Relaxed structures: Na3AsS4

In Na3AsS4 at 3 GPa, every S atom was replaced by Se or Te. Each began in the structure of Na3AsS4, and the atoms and the lattice relaxed at 3 GPa within its symmetry.

Na3AsSe4 (P-421c), at 3 GPa, relaxed in LDA (Quantum ESPRESSO):
{"group": "P-42_1c", "cell": {"a": 6.95, "c": 6.949}, "sites": [["As", "2b", 0, 0, 0.5], ["Na", "2a", 0, 0, 0], ["Na", "4d", 0, 0.5, 0.4978], ["Se", "8e", 0.1932, 0.1946, 0.694]]}

Na3AsTe4 (I-42m), at 3 GPa, relaxed in LDA (Quantum ESPRESSO):
{"group": "I-42m", "cell": {"a": 7.388, "c": 7.383}, "sites": [["As", "2b", 0, 0, 0.5], ["Na", "2a", 0, 0, 0], ["Na", "4c", 0, 0.5, 0], ["Te", "8i", 0.2033, 0.2033, 0.7035]]}
